Computed properties of Ba2Cl3F (Pn-3m)

This crystal was modelled from BaF2 (Fm-3m) by replacing 75% of the F by Cl in an ordered pattern.

Method
PBEsol: plane-wave DFT (VASP), gave the structure
PBE0@PBE: hybrid DFT (GPAW), at the PBEsol geometry
PET-OMAD-S: machine-learned potential, relaxed for itself
LDA: plane-wave DFT (Quantum ESPRESSO), relaxed for itself

Computing times, on virtual CPUs of a shared Intel Xeon server
Method | k-points | One run
PBEsol (VASP) | 4×4×4 | not given
LDA (Quantum ESPRESSO) | 4×4×4 | 2.8 min on 2 CPUs
PBE0@PBE (GPAW) | 2×2×2 | not given
PET-OMAD-S | n/a | under 1 s on 1 CPU
One run is the wall time to compute the 12-atom cell from scratch, at fixed geometry with those k-points, plus any analysis of its bands, orbitals and charges, which differs between methods.

A machine-learned potential finds that this structure, once disturbed, distorts and gains at least 76 meV per atom.

Structure
The crystal is cubic (Pn-3m). Its primitive cell in extended XYZ format, in Å:
12
Lattice="0 0 -7.0331 0 7.0331 0 7.0331 0 0" pbc="T T T"
Cl 1.758 1.758 -5.275
Cl 5.275 5.275 -5.275
Cl 5.275 1.758 -1.758
Cl 5.275 5.275 -1.758
Cl 1.758 1.758 -1.758
Cl 1.758 5.275 -5.275
F 1.758 5.275 -1.758
F 5.275 1.758 -5.275
Ba 0 0 0
Ba 3.517 3.517 0
Ba 3.517 0 -3.517
Ba 0 3.517 -3.517

Ba has 6 Cl at 3.05 and 2 F at 3.05 Å.

Stability
At 0 K, PBEsol finds it unstable against strain.

Properties
Band gap (eV): PBEsol gives 5.50, PBE0@PBE gives 7.78, LDA gives 5.28
Formation energy (eV/atom): PBEsol gives −2.845, LDA gives −2.988
Volume per atom (Å³): PBEsol gives 28.99, PET-OMAD-S gives 29.28, LDA gives 28.04
Harmonic-mean electron mass (m_e): PBEsol gives 0.474, LDA gives 0.462
Harmonic-mean hole mass (m_e): PBEsol gives 1.25

In PBEsol the gap is direct in this ordered cell; the valence edge is mainly Cl p and F p.